Relaxed structures: VAs

Films of VAs were cut with (001) or (100) faces. Each has the bulk's composition, and bare surfaces. The in-plane lattice was held at the bulk's, and all atoms relaxed.

The (100) surface of VAs (Pnma), 11.7 Å film, relaxed in PBE (GPAW):
16
Lattice="3.3426 0 0 0 6.2783 0 0 0 24.0591" pbc="T T F"
As 2.507 3.593 6.571
V 2.507 1.14 7.687
V 0.836 5.22 7.664
As 0.836 2.714 8.695
As 2.507 5.787 9.462
V 2.507 1.969 10.506
V 0.836 4.253 10.597
As 0.836 0.437 11.692
As 2.507 3.576 12.367
V 2.507 1.114 13.462
V 0.836 5.108 13.553
As 0.836 2.648 14.597
As 2.507 5.854 15.364
V 2.507 2.081 16.395
V 0.836 4.279 16.372
As 0.836 0.453 17.488
